Relaxed structures from a DFT study of Ba on Ga's site in GaAs (F-43m)

They can include metastable forms and reference structures, such as a clean host or a free molecule. Learned potentials proposed many of the starting structures, and made any amorphous part.

A periodic cell (As27BaGa26, charge -1), relaxed in r2SCAN:
54
Lattice="-8.502 0 8.502 0 8.502 8.502 -8.502 8.502 0" pbc="T T T"
Ga -2.893 0.106 2.887
Ga -5.697 2.908 2.85
Ga -8.604 5.71 2.893
As -7.123 7.162 4.227
As -4.286 4.339 4.267
As -9.95 10.013 4.263
Ga -5.644 0.085 5.657
Ga -8.559 2.849 5.733
Ga -2.867 2.924 5.693
Ga -5.711 5.771 5.681
Ga -8.539 8.567 5.66
As -7.104 4.315 7.085
As -9.942 7.131 7.078
As -4.26 7.16 7.096
As -12.786 10.008 7.122
As -7.1 9.968 7.086
As -9.951 12.838 7.136
Ba -8.028 16.175 8.278
Ga -11.232 2.769 8.493
Ga -8.519 5.723 8.509
Ga -11.363 8.549 8.492
Ga -5.681 8.562 8.523
Ga -8.522 11.38 8.508
Ga -5.718 2.907 8.555
Ga -2.919 5.721 8.57
As -9.941 4.299 9.921
As -12.802 7.135 9.901
As -7.088 7.127 9.939
As -15.636 10.011 9.876
As -9.933 9.951 9.93
As -4.268 10 9.929
As -12.793 12.776 9.93
As -7.129 12.83 9.929
As -10.162 15.543 10.121
Ga -8.516 2.839 11.284
Ga -11.357 5.732 11.333
Ga -14.224 8.639 11.304
Ga -11.356 11.378 11.345
Ga -5.663 5.703 11.363
Ga -8.503 8.543 11.36
As -12.737 9.919 12.749
As -15.609 12.684 12.67
As -12.733 15.685 12.745
As -9.927 7.13 12.778
As -7.112 9.989 12.779
As -9.918 12.745 12.794
Ga -8.517 5.585 14.065
Ga -14.154 11.344 14.143
Ga -11.343 14.192 14.15
Ga -11.295 8.617 14.227
As -14.797 14.824 14.784
As -12.616 12.63 15.584
As -9.807 9.882 15.672
Ga -14.009 14.021 16.981

A periodic cell (As27BaGa26, charge +1), relaxed in r2SCAN:
54
Lattice="-8.502 0 8.502 0 8.502 8.502 -8.502 8.502 0" pbc="T T T"
Ga -5.718 3.018 2.793
Ga -2.919 0.405 2.893
Ga -8.589 5.626 3.069
As -4.258 4.359 4.24
As -7.105 7.152 4.251
As -9.889 10.067 4.331
Ga -5.507 0.276 5.499
Ga -2.807 3.025 5.701
Ga -11.289 5.578 5.71
Ga -5.697 5.723 5.676
Ga -8.529 8.527 5.684
Ga -8.498 2.733 5.775
As -7.086 4.253 7.07
As -9.923 7.08 7.075
As -4.272 7.156 7.083
As -12.672 10.021 7.078
As -7.114 9.97 7.087
As -9.883 12.948 7.141
Ga -13.986 5.659 8.418
Ga -5.788 2.739 8.486
Ga -11.236 2.782 8.463
Ga -8.51 5.652 8.488
Ga -11.316 8.523 8.475
Ga -5.712 8.528 8.501
Ga -8.52 11.401 8.496
Ga -3.09 5.636 8.575
Ba -8.565 15.804 8.557
As -15.735 9.814 9.778
As -9.931 4.265 9.913
As -7.094 7.08 9.902
As -12.752 7.15 9.9
As -9.914 9.956 9.898
As -4.356 10.064 9.865
As -12.867 12.592 9.901
As -7.154 12.935 9.868
As -10.639 15.292 10.63
Ga -8.481 2.786 11.219
Ga -5.728 5.581 11.269
Ga -11.323 5.732 11.308
Ga -8.491 8.523 11.297
Ga -14.236 8.61 11.264
Ga -11.364 11.298 11.35
As -9.917 7.154 12.736
As -12.765 9.873 12.75
As -7.088 10.012 12.661
As -15.6 12.641 12.667
As -12.675 15.435 12.658
As -9.913 12.59 12.856
Ga -8.429 5.669 13.967
Ga -14.161 11.312 14.141
Ga -11.282 8.612 14.221
As -15.006 15.38 14.995
As -12.684 12.636 15.583
As -9.792 9.808 15.723

A periodic cell (As27BaGa26, charge +1), relaxed in r2SCAN:
54
Lattice="-8.502 0 8.502 0 8.502 8.502 -8.502 8.502 0" pbc="T T T"
Ga -5.727 3.057 2.755
Ga -3.033 0.302 2.956
Ga -8.602 5.712 2.979
As -4.27 4.378 4.224
As -7.109 7.171 4.237
As -9.949 10.023 4.308
Ga -5.622 0.44 5.559
Ga -8.555 2.822 5.743
Ga -2.814 3.037 5.668
Ga -11.303 5.613 5.69
Ga -5.698 5.752 5.663
Ga -8.539 8.542 5.671
As -7.095 4.288 7.056
As -9.933 7.099 7.067
As -4.275 7.179 7.07
As -7.118 9.981 7.069
As -12.673 10.077 7.095
As -9.875 12.954 7.092
Ga -13.952 5.671 8.384
Ba -8.48 15.813 8.376
Ga -11.244 2.771 8.477
Ga -5.79 2.797 8.498
Ga -8.519 5.673 8.48
Ga -3.049 5.675 8.545
Ga -11.318 8.547 8.465
Ga -5.718 8.547 8.489
Ga -8.516 11.426 8.465
As -15.732 9.826 9.749
As -7.151 12.978 9.818
As -9.942 4.275 9.901
As -7.104 7.101 9.892
As -12.751 7.171 9.885
As -9.915 9.993 9.877
As -4.364 10.052 9.882
As -12.847 12.654 9.887
As -10.527 15.415 10.455
Ga -8.539 2.74 11.192
Ga -5.743 5.596 11.255
Ga -11.329 5.743 11.298
Ga -8.503 8.549 11.277
Ga -14.242 8.626 11.255
Ga -11.36 11.34 11.329
As -7.151 10.101 12.625
As -15.614 12.597 12.608
As -9.922 7.181 12.719
As -12.756 9.9 12.723
As -9.925 12.682 12.795
As -12.866 15.461 12.81
Ga -8.44 5.637 13.88
Ga -14.161 11.321 14.127
Ga -11.291 8.639 14.212
As -14.89 15.318 14.822
As -12.662 12.628 15.568
As -9.792 9.845 15.695

A periodic cell (As27BaGa26, charge -1), relaxed in r2SCAN:
54
Lattice="-8.502 0 8.502 0 8.502 8.502 -8.502 8.502 0" pbc="T T T"
Ga -5.642 2.899 2.812
Ga -2.835 0.081 2.873
Ga -8.514 5.499 3.016
As -4.217 4.333 4.211
As -7.079 7.139 4.197
As -9.858 10.008 4.215
Ga -5.614 0.087 5.615
Ga -2.792 2.919 5.631
Ga -5.654 5.723 5.641
Ga -8.494 8.544 5.639
Ga -11.345 5.679 5.665
Ga -8.499 2.738 5.793
As -12.724 10.004 7.044
As -9.848 12.833 7.047
As -7.07 4.293 7.057
As -9.91 7.121 7.055
As -4.213 7.123 7.071
As -7.059 9.947 7.07
Ga -14.115 5.714 8.403
Ga -11.255 2.834 8.451
Ga -5.676 2.861 8.476
Ga -2.889 5.606 8.476
Ga -8.48 5.716 8.481
Ga -5.629 8.538 8.499
Ga -11.329 8.562 8.456
Ga -8.482 11.374 8.481
Ba -8.63 16.204 9.093
As -9.903 4.31 9.898
As -7.05 7.121 9.911
As -12.763 7.165 9.881
As -9.903 9.957 9.898
As -4.217 9.982 9.9
As -15.558 10.064 9.899
As -12.793 12.698 9.884
As -7.066 12.819 9.885
As -10.699 14.826 10.709
Ga -8.425 2.927 11.298
Ga -11.307 5.768 11.29
Ga -8.468 8.552 11.32
Ga -14.158 8.658 11.296
Ga -11.34 11.341 11.344
Ga -14.12 14.203 11.33
As -9.895 7.156 12.744
As -7.066 9.987 12.74
As -15.551 12.793 12.725
As -12.721 9.927 12.785
As -12.749 15.677 12.781
As -9.907 12.613 12.908
Ga -8.423 5.727 14.092
Ga -11.253 8.607 14.226
Ga -14.146 11.378 14.155
As -15.413 15.565 15.372
As -12.704 12.744 15.602
As -9.81 9.845 15.735

A periodic cell (As27BaGa26, charge -1), relaxed in r2SCAN:
54
Lattice="-8.502 0 8.502 0 8.502 8.502 -8.502 8.502 0" pbc="T T T"
Ga -2.82 0.124 2.841
Ga -5.66 2.869 2.855
Ga -8.503 5.588 2.983
As -7.092 7.134 4.248
As -9.893 10.003 4.248
As -4.258 4.311 4.259
Ga -11.367 5.721 5.648
Ga -5.671 0.125 5.69
Ga -2.855 2.874 5.664
Ga -5.694 5.713 5.688
Ga -8.524 8.545 5.67
Ga -8.553 2.8 5.774
As -7.096 4.278 7.103
As -9.929 7.121 7.089
As -4.253 7.13 7.088
As -7.076 9.95 7.086
As -12.772 10.003 7.126
As -9.929 12.779 7.09
Ga -11.244 2.799 8.464
Ga -14.036 5.584 8.512
Ga -2.969 5.599 8.495
Ga -8.504 5.709 8.515
Ga -11.351 8.543 8.495
Ga -5.662 8.541 8.529
Ga -8.507 11.348 8.511
Ba -8.469 15.956 8.545
Ga -5.757 2.819 8.567
As -15.697 9.875 9.823
As -9.916 4.278 9.922
As -12.771 7.131 9.926
As -7.075 7.119 9.942
As -9.931 9.948 9.941
As -4.238 9.992 9.908
As -12.849 12.709 9.926
As -7.087 12.784 9.932
As -10.537 15.021 10.535
Ga -8.453 2.818 11.261
Ga -11.33 5.712 11.326
Ga -14.221 8.619 11.298
Ga -8.488 8.539 11.357
Ga -11.358 11.374 11.362
Ga -14.131 14.233 11.389
As -15.593 12.708 12.671
As -9.929 7.129 12.767
As -12.757 9.922 12.761
As -7.112 9.993 12.779
As -12.743 15.757 12.771
As -9.916 12.692 12.867
Ga -8.523 5.596 14.051
Ga -11.301 8.611 14.221
Ga -14.156 11.373 14.161
As -14.975 15.012 14.969
As -12.651 12.691 15.601
As -9.813 9.843 15.708

A periodic cell (As64BaGa63, charge -1), relaxed in r2SCAN:
128
Lattice="-11.336 0 11.336 0 11.336 11.336 -11.336 11.336 0" pbc="T T T"
Ga -5.572 5.57 0.006
Ga -5.673 2.847 2.835
Ga -8.508 5.69 2.824
Ga -2.894 0.024 2.897
As -7.09 7.099 4.246
As -9.932 9.935 4.225
As -4.253 4.266 4.254
As -12.764 12.774 4.264
Ga -5.621 0.012 5.631
Ga -11.339 16.933 5.603
Ga -8.497 2.835 5.672
Ga -2.837 2.851 5.682
Ga -11.324 5.642 5.689
Ga -5.668 5.683 5.668
Ga -14.161 8.49 5.672
Ga -8.516 8.523 5.652
Ga -11.342 11.343 5.657
As -7.082 4.263 7.084
As -9.915 7.095 7.08
As -4.247 7.097 7.089
As -12.751 9.924 7.082
As -7.086 9.92 7.082
As -15.585 12.766 7.086
As -9.92 12.752 7.081
As -12.756 15.597 7.091
Ga -8.423 0.017 8.435
Ga -5.671 2.841 8.506
Ga -14.151 5.651 8.503
Ga -8.504 5.678 8.504
Ga -2.826 5.691 8.513
Ga -11.335 8.506 8.499
Ga -5.66 8.52 8.51
Ga -14.17 11.341 8.498
Ga -8.498 11.342 8.5
Ga -11.334 14.174 8.497
As -9.913 4.253 9.913
As -12.745 7.085 9.919
As -7.079 7.092 9.918
As -15.584 9.915 9.909
As -9.913 9.921 9.918
As -4.235 9.928 9.925
As -18.432 12.776 9.938
As -12.747 12.754 9.916
As -7.077 12.75 9.923
As -15.579 15.592 9.916
As -9.914 15.586 9.916
As -12.758 18.455 9.951
Ga -11.328 5.663 11.336
Ga -5.675 5.659 11.334
Ga -14.166 8.502 11.33
Ga -8.495 8.505 11.34
Ga -17.009 11.33 11.32
Ga -11.329 11.337 11.335
Ga -5.655 11.337 11.344
Ga -14.166 14.17 11.332
Ga -8.495 14.171 11.334
Ga -11.328 17.011 11.328
Ga -19.835 14.209 11.386
Ga -14.231 19.823 11.405
As -15.583 7.085 12.748
As -18.446 9.932 12.74
As -12.745 9.918 12.75
As -15.582 12.742 12.74
As -12.741 15.584 12.745
As -12.755 4.258 12.755
As -9.914 7.087 12.752
As -7.078 9.922 12.758
As -9.91 12.753 12.753
As -4.256 12.768 12.762
As -21.233 12.867 12.798
As -18.396 15.602 12.761
As -7.085 15.593 12.755
As -15.624 18.376 12.766
As -9.942 18.456 12.751
As -12.964 21.164 12.938
Ga -11.334 2.847 14.174
Ga -14.168 5.678 14.166
Ga -17.014 8.508 14.154
Ga -11.327 8.502 14.173
Ga -14.16 11.337 14.166
Ga -8.492 11.338 14.177
Ga -19.853 11.418 14.164
Ga -16.992 14.16 14.165
Ga -11.329 14.168 14.169
Ga -19.831 17.002 14.168
Ga -14.165 16.99 14.17
Ga -17.004 19.831 14.175
Ga -11.42 19.825 14.22
As -12.748 7.082 15.583
As -15.577 9.91 15.574
As -9.903 9.912 15.591
As -18.389 12.74 15.597
As -12.733 12.74 15.588
As -7.075 12.762 15.587
As -21.239 15.557 15.564
As -15.569 15.565 15.584
As -9.907 15.588 15.58
As -18.412 18.408 15.587
As -12.752 18.366 15.632
As -15.589 21.245 15.6
Ga -14.158 8.504 17.005
Ga -16.986 11.324 17.005
Ga -11.315 11.324 17.016
Ga -19.824 14.152 16.994
Ga -14.154 14.154 17.007
Ga -16.987 16.986 16.995
Ga -19.816 19.824 17.01
As -21.261 18.304 18.316
As -18.336 21.285 18.349
As -12.749 9.925 18.435
As -15.573 12.732 18.413
As -9.922 12.768 18.433
As -18.398 15.557 18.41
As -12.739 15.573 18.424
As -15.566 18.399 18.417
Ga -22.664 19.721 19.722
Ga -16.981 14.147 19.833
Ga -19.817 16.975 19.814
Ga -16.987 19.821 19.815
Ga -14.138 11.396 19.872
Ga -11.377 14.157 19.868
As -20.451 20.457 20.45
As -18.277 18.272 21.245
As -12.713 12.744 21.292
As -15.522 15.523 21.252
Ba -22.165 21.94 22.408
Ga -19.676 19.675 22.644
Ga -14.117 14.124 22.663

A periodic cell (As64BaGa63, charge -1), relaxed in r2SCAN:
128
Lattice="-11.336 0 11.336 0 11.336 11.336 -11.336 11.336 0" pbc="T T T"
Ga -5.585 5.587 0.004
Ga -5.674 2.841 2.833
Ga -8.508 5.685 2.824
Ga -2.872 0.011 2.876
Ga -11.334 14.193 2.857
As -7.088 7.091 4.249
As -9.928 9.929 4.233
As -4.251 4.256 4.253
As -12.76 12.766 4.262
Ga -5.616 0.008 5.622
Ga -0.003 5.61 5.613
Ga -8.501 2.829 5.672
Ga -11.325 5.648 5.681
Ga -5.667 5.673 5.669
Ga -8.514 8.515 5.657
Ga -11.339 11.34 5.661
Ga -5.652 11.323 5.673
Ga -14.171 14.178 5.682
As -7.085 4.253 7.087
As -9.913 7.083 7.084
As -4.247 7.09 7.088
As -12.75 9.918 7.082
As -7.083 9.914 7.084
As -15.587 12.758 7.086
As -9.916 12.751 7.082
As -12.754 15.593 7.088
Ga -8.407 0.002 8.412
Ga -8.508 5.662 8.512
Ga -11.336 8.498 8.5
Ga -5.66 8.511 8.513
Ga -14.17 11.336 8.498
Ga -8.496 11.338 8.501
Ga -17.01 14.167 8.509
Ga -11.33 14.175 8.497
Ga -14.161 17.019 8.512
As -9.92 4.236 9.924
As -12.746 7.076 9.919
As -7.08 7.081 9.918
As -15.585 9.912 9.911
As -9.911 9.913 9.917
As -4.236 9.923 9.925
As -7.075 12.749 9.921
As -18.438 12.762 9.939
As -12.746 12.751 9.914
As -15.58 15.586 9.915
As -9.91 15.589 9.914
As -12.757 18.448 9.944
Ga -11.331 5.654 11.34
Ga -14.167 8.495 11.331
Ga -8.493 8.497 11.341
Ga -17.008 11.328 11.326
Ga -11.328 11.333 11.333
Ga -5.654 11.335 11.343
Ga -14.164 14.168 11.333
Ga -8.493 14.172 11.333
Ga -17.002 16.996 11.336
Ga -11.326 17.013 11.328
Ga -19.834 14.2 11.395
Ga -14.212 19.83 11.403
As -12.745 9.912 12.749
As -15.581 12.743 12.744
As -12.74 15.584 12.745
As -12.755 4.248 12.757
As -15.584 7.081 12.751
As -9.912 7.077 12.754
As -18.444 9.936 12.753
As -7.075 9.916 12.756
As -9.909 12.75 12.75
As -4.252 12.762 12.761
As -18.388 15.601 12.755
As -7.082 15.591 12.754
As -15.61 18.382 12.758
As -9.939 18.451 12.753
As -21.201 12.882 12.857
As -12.92 21.176 12.905
Ga -14.169 5.673 14.166
Ga -17.013 8.507 14.159
Ga -11.327 8.495 14.173
Ga -14.161 11.332 14.167
Ga -8.492 11.334 14.174
Ga -19.843 11.409 14.189
Ga -16.994 14.161 14.168
Ga -11.329 14.166 14.168
Ga -19.829 16.992 14.169
Ga -14.162 16.994 14.169
Ga -16.993 19.831 14.173
Ga -11.412 19.833 14.208
As -12.75 7.076 15.583
As -15.578 9.909 15.579
As -9.906 9.91 15.59
As -18.384 12.741 15.609
As -12.737 12.74 15.588
As -7.076 12.756 15.587
As -21.243 15.57 15.58
As -15.569 15.568 15.582
As -9.908 15.585 15.58
As -18.409 18.408 15.582
As -12.746 18.376 15.62
As -15.579 21.247 15.59
Ga -14.158 8.502 17.008
Ga -11.32 11.323 17.015
Ga -19.826 14.158 16.997
Ga -14.156 14.156 17.007
Ga -16.988 16.988 16.997
Ga -19.816 19.824 17.005
Ga -14.161 19.828 17
As -21.262 18.318 18.322
As -18.325 21.274 18.333
As -12.755 9.927 18.437
As -15.583 12.735 18.408
As -9.925 12.759 18.436
As -18.403 15.566 18.415
As -12.737 15.58 18.412
As -15.567 18.402 18.416
Ga -22.666 19.73 19.731
Ga -16.984 14.153 19.834
Ga -19.819 16.99 19.818
Ga -14.154 16.984 19.836
Ga -16.991 19.823 19.816
Ga -14.161 11.389 19.861
Ga -11.385 14.161 19.862
As -20.472 20.473 20.473
As -12.772 12.775 21.255
As -15.541 15.54 21.252
As -18.294 18.296 21.251
Ba -22.17 22.08 22.369
Ga -14.142 14.142 22.662
Ga -19.696 19.7 22.653

A periodic cell (As64BaGa63, charge +1), relaxed in r2SCAN:
128
Lattice="-11.336 0 11.336 0 11.336 11.336 -11.336 11.336 0" pbc="T T T"
Ga -5.696 2.912 2.841
Ga -8.512 5.752 2.832
Ga -2.944 0.258 2.945
Ga -11.386 8.432 3.038
As -4.252 4.304 4.252
As -7.086 7.14 4.252
As -9.925 9.969 4.255
As -12.725 12.854 4.296
Ga -8.489 2.896 5.641
Ga -5.65 0.053 5.65
Ga -2.841 2.912 5.697
Ga -11.315 5.61 5.737
Ga -5.668 5.716 5.668
Ga -14.161 8.494 5.708
Ga -8.514 8.534 5.677
Ga -5.67 11.334 5.671
Ga -11.35 11.36 5.684
As -7.079 4.295 7.079
As -9.919 7.099 7.088
As -4.252 7.142 7.087
As -12.75 9.932 7.095
As -7.098 9.944 7.099
As -15.573 12.785 7.086
As -9.928 12.78 7.094
As -12.752 15.645 7.117
Ga -8.358 0.2 8.359
Ga -5.64 2.896 8.489
Ga -14.158 5.673 8.511
Ga -8.509 5.688 8.51
Ga -2.831 5.752 8.512
Ga -16.973 8.51 8.507
Ga -11.332 8.511 8.51
Ga -5.676 8.534 8.516
Ga -14.165 11.356 8.504
Ga -8.513 11.364 8.512
Ga -11.343 14.197 8.511
Ga -8.492 16.983 8.493
Ga -11.37 2.827 8.558
As -9.917 4.262 9.918
As -12.748 7.098 9.92
As -7.087 7.099 9.92
As -15.576 9.936 9.921
As -9.92 9.935 9.92
As -4.254 9.969 9.927
As -18.381 12.833 9.93
As -12.751 12.773 9.922
As -7.094 12.781 9.928
As -15.558 15.631 9.915
As -9.93 15.619 9.93
As -12.73 18.523 9.955
Ga -14.113 2.846 11.287
Ga -5.736 5.611 11.315
Ga -11.332 5.677 11.333
Ga -19.671 8.456 11.298
Ga -14.159 8.514 11.335
Ga -8.51 8.512 11.333
Ga -11.335 11.349 11.336
Ga -16.991 11.36 11.321
Ga -14.167 14.19 11.333
Ga -8.511 14.198 11.343
Ga -11.343 17.04 11.344
Ga -8.556 2.827 11.371
Ga -16.948 5.637 11.351
Ga -3.036 8.432 11.386
Ga -5.685 11.361 11.35
Ba -11.381 21.621 11.382
As -9.92 7.097 12.749
As -21.31 12.725 12.7
As -15.582 12.775 12.748
As -4.295 12.853 12.725
As -12.748 15.609 12.749
As -9.955 18.524 12.732
As -12.75 4.271 12.751
As -15.584 7.109 12.752
As -12.751 9.937 12.751
As -7.094 9.933 12.75
As -18.419 9.97 12.753
As -9.921 12.773 12.751
As -18.45 15.563 12.758
As -7.117 15.645 12.753
As -15.693 18.312 12.784
As -13.376 20.896 13.377
Ga -11.286 2.846 14.114
Ga -19.865 11.435 14.143
Ga -14.158 5.697 14.159
Ga -8.511 5.673 14.159
Ga -16.998 8.537 14.161
Ga -11.334 8.515 14.159
Ga -5.707 8.494 14.162
Ga -14.162 11.36 14.163
Ga -8.503 11.356 14.166
Ga -17.018 14.166 14.171
Ga -11.331 14.191 14.168
Ga -14.189 16.966 14.19
As -12.751 7.109 15.584
As -15.578 9.944 15.579
As -9.92 9.936 15.576
As -18.414 12.752 15.602
As -12.747 12.775 15.583
As -7.085 12.785 15.574
As -21.249 15.58 15.567
As -15.603 15.566 15.604
As -9.913 15.631 15.559
As -18.428 18.414 15.588
As -15.592 21.224 15.592
As -12.784 18.311 15.694
Ga -11.35 5.638 16.948
Ga -14.159 8.537 16.999
Ga -8.507 8.51 16.974
Ga -11.32 11.36 16.992
Ga -19.841 14.174 16.996
Ga -14.17 14.166 17.019
Ga -17.007 17.003 17.007
As -21.227 18.343 18.338
As -12.751 9.97 18.42
As -15.601 12.752 18.416
As -9.929 12.833 18.383
As -18.415 15.576 18.415
As -15.587 18.414 18.429
As -18.368 21.244 18.369
As -12.757 15.562 18.452
Ga -11.297 8.457 19.671
Ga -16.996 14.174 19.842
Ga -14.143 11.434 19.867
As -20.717 20.953 20.718
As -15.566 15.58 21.25
As -18.337 18.343 21.228
As -12.699 12.724 21.312

A periodic cell (As64BaGa63, atomic moments summing to 0.6 μB), relaxed in r2SCAN:
128
Lattice="-11.336 0 11.336 0 11.336 11.336 -11.336 11.336 0" pbc="T T T"
Ga -5.606 5.607 0.009
Ga -5.681 2.855 2.842
Ga -8.499 5.696 2.837
Ga -2.938 0.117 2.941
Ga -11.359 8.409 2.99
As -4.249 4.267 4.25
As -9.918 9.945 4.245
As -7.082 7.108 4.253
As -12.738 12.799 4.265
Ga -0.008 5.61 5.609
Ga -5.667 0.018 5.67
Ga -8.495 2.855 5.657
Ga -2.841 2.857 5.683
Ga -11.326 5.611 5.726
Ga -5.667 5.678 5.669
Ga -14.179 8.502 5.68
Ga -8.513 8.514 5.669
Ga -11.35 11.34 5.671
Ga -5.667 11.316 5.668
As -7.086 4.267 7.087
As -9.919 7.084 7.087
As -4.253 7.109 7.083
As -12.755 9.918 7.089
As -7.092 9.919 7.092
As -15.587 12.764 7.086
As -9.921 12.755 7.083
As -12.754 15.602 7.095
Ga -8.401 0.117 8.405
Ga -5.654 2.857 8.497
Ga -14.167 5.662 8.504
Ga -8.51 5.672 8.512
Ga -2.836 5.697 8.5
Ga -16.991 8.501 8.492
Ga -11.338 8.499 8.505
Ga -5.669 8.514 8.513
Ga -14.175 11.34 8.498
Ga -8.507 11.341 8.507
Ga -11.339 14.171 8.502
As -9.919 4.245 9.92
As -12.752 7.081 9.92
As -7.086 7.084 9.92
As -15.583 9.917 9.917
As -9.919 9.917 9.92
As -4.246 9.945 9.918
As -18.408 12.799 9.936
As -12.753 12.751 9.918
As -7.082 12.755 9.922
As -15.576 15.602 9.918
As -9.916 15.589 9.917
As -12.738 18.463 9.933
Ga -5.722 5.615 11.328
Ga -11.335 5.659 11.337
Ga -19.676 8.402 11.313
Ga -14.167 8.498 11.334
Ga -8.503 8.499 11.339
Ga -17.001 11.339 11.322
Ga -11.335 11.334 11.337
Ga -14.169 14.171 11.332
Ga -8.501 14.171 11.341
Ga -11.335 17.005 11.336
Ba -11.308 21.698 11.329
Ga -2.987 8.414 11.358
Ga -5.67 11.34 11.352
Ga -19.874 14.164 11.379
As -21.287 12.745 12.72
As -15.588 12.754 12.749
As -4.262 12.798 12.74
As -9.931 18.462 12.74
As -12.752 4.245 12.752
As -15.584 7.083 12.752
As -9.918 7.081 12.753
As -18.427 9.944 12.753
As -12.751 9.916 12.753
As -7.087 9.918 12.756
As -9.916 12.751 12.754
As -18.439 15.566 12.76
As -12.753 15.589 12.754
As -7.093 15.6 12.756
As -15.677 18.326 12.772
As -13.313 20.813 13.314
Ga -19.859 11.418 14.149
Ga -22.631 14.162 14.132
Ga -14.16 5.672 14.162
Ga -17.002 8.513 14.159
Ga -11.332 8.499 14.168
Ga -5.678 8.503 14.181
Ga -14.163 11.342 14.165
Ga -8.496 11.339 14.176
Ga -17.014 14.159 14.171
Ga -11.33 14.171 14.171
Ga -19.838 17 14.17
Ga -14.184 16.976 14.184
As -12.751 7.083 15.585
As -15.578 9.919 15.578
As -9.915 9.917 15.585
As -18.404 12.736 15.601
As -12.748 12.754 15.589
As -7.084 12.763 15.589
As -21.247 15.562 15.565
As -15.594 15.56 15.596
As -9.916 15.6 15.578
As -18.418 18.412 15.589
As -15.631 21.261 15.634
As -12.771 18.323 15.681
Ga -14.159 8.513 17.002
Ga -8.49 8.503 16.994
Ga -11.32 11.339 17.003
Ga -19.835 14.158 16.992
Ga -14.169 14.158 17.016
Ga -17.002 16.993 17.004
As -21.235 18.32 18.325
As -12.753 9.944 18.426
As -15.599 12.735 18.406
As -9.933 12.798 18.411
As -18.409 15.559 18.412
As -12.758 15.562 18.444
As -15.586 18.411 18.42
As -18.376 21.263 18.378
Ga -11.314 8.406 19.679
Ga -16.99 14.158 19.837
Ga -19.821 16.975 19.822
Ga -14.147 11.415 19.861
Ga -11.378 14.158 19.88
As -20.666 20.778 20.667
As -15.56 15.559 21.249
As -18.321 18.317 21.236
As -12.714 12.733 21.293
Ga -14.127 14.155 22.631

A periodic cell (As27BaGa26, charge -1), relaxed in r2SCAN:
54
Lattice="-8.502 0 8.502 0 8.502 8.502 -8.502 8.502 0" pbc="T T T"
Ba -8.375 8.299 0.998
As -4.277 4.271 4.201
As -7.106 7.086 4.23
As -9.948 9.93 4.211
Ga -2.868 2.851 5.623
Ga -8.533 8.513 5.648
Ga -5.676 5.668 5.654
As -7.124 4.244 7.032
As -9.957 7.076 7.04
As -4.247 7.111 7.045
As -12.794 9.884 6.981
As -7.096 9.933 7.047
As -9.902 12.78 6.997
Ga -5.707 2.783 8.381
Ga -2.85 5.636 8.395
Ga -11.372 8.521 8.448
Ga -8.523 5.67 8.466
Ga -5.685 8.499 8.471
Ga -8.538 11.351 8.453
As -12.771 12.694 9.743
As -9.968 4.279 9.885
As -12.787 7.102 9.883
As -7.099 7.078 9.886
As -9.942 9.919 9.872
As -4.287 9.964 9.867
As -7.112 12.785 9.863
As -15.018 10.524 10.487
As -10.564 14.981 10.492
Ga -5.645 5.606 11.24
Ga -11.347 5.719 11.314
Ga -8.523 8.506 11.306
Ga -11.38 11.348 11.279
Ga -5.72 11.353 11.297
Ga -8.556 2.937 11.366
Ga -14.043 8.517 11.446
Ga -2.964 8.545 11.357
Ga -8.533 14.025 11.435
As -7.122 9.927 12.733
As -12.848 15.595 12.735
As -9.93 7.119 12.757
As -12.657 9.924 12.839
As -9.934 12.632 12.82
As -15.611 12.818 12.752
Ga -5.753 8.445 14.129
Ga -14.181 11.364 14.126
Ga -11.379 14.163 14.107
Ga -8.456 5.734 14.155
Ga -8.57 11.235 14.233
Ga -11.237 8.575 14.263
As -12.77 12.768 15.571
As -15.64 15.653 15.563
As -9.822 9.856 15.745
Ga -11.328 11.331 16.913
Ga -14.215 14.219 16.894
